Relaxed structures: Cu2AgSn

In Cu2AgSn, a fraction x of the Cu atoms was replaced by Au. Every composition used one cell of 16 atoms with 8 of these sites, and the atoms and the lattice relaxed.

Cu7AuAg4Sn4 (P-43m), unstable to distortion according to a learned potential, relaxed in PBEsol (VASP):
{"group": "P-43m", "cell": {"a": 6.319}, "sites": [["Ag", "4e", 0.2434, 0.2434, 0.7566], ["Au", "1b", 0.5, 0.5, 0.5], ["Cu", "1a", 0, 0, 0], ["Cu", "3c", 0, 0.5, 0.5], ["Cu", "3d", 0, 0, 0.5], ["Sn", "4e", 0.2447, 0.2447, 0.2447]]}

CuAuAgSn (F-43m), relaxed in r2SCAN (VASP):
{"group": "F-43m", "cell": {"a": 6.553}, "sites": [["Ag", "4b", 0, 0, 0.5], ["Au", "4c", 0.25, 0.25, 0.25], ["Cu", "4d", 0.25, 0.25, 0.75], ["Sn", "4a", 0, 0, 0]]}

CuAuAgSn (F-43m), relaxed in PBEsol (VASP):
{"group": "F-43m", "cell": {"a": 6.493}, "sites": [["Ag", "4b", 0, 0, 0.5], ["Au", "4c", 0.25, 0.25, 0.25], ["Cu", "4d", 0.25, 0.25, 0.75], ["Sn", "4a", 0, 0, 0]]}

CuAu3Ag2Sn2 (Pn-3m), unstable to distortion according to a learned potential, relaxed in r2SCAN (VASP):
{"group": "Pn-3m", "origin": 2, "cell": {"a": 6.665}, "sites": [["Ag", "4b", 0, 0, 0], ["Au", "6d", 0.25, 0.25, 0.75], ["Cu", "2a", 0.25, 0.25, 0.25], ["Sn", "4c", 0, 0, 0.5]]}

CuAu3Ag2Sn2 (Pn-3m), unstable to distortion according to a learned potential, relaxed in PBEsol (VASP):
{"group": "Pn-3m", "origin": 2, "cell": {"a": 6.597}, "sites": [["Ag", "4b", 0, 0, 0], ["Au", "6d", 0.25, 0.25, 0.75], ["Cu", "2a", 0.25, 0.25, 0.25], ["Sn", "4c", 0, 0, 0.5]]}

Au2AgSn (Fm-3m), relaxed in r2SCAN (VASP):
{"group": "Fm-3m", "cell": {"a": 6.76}, "sites": [["Ag", "4b", 0, 0, 0.5], ["Au", "8c", 0.25, 0.25, 0.25], ["Sn", "4a", 0, 0, 0]]}
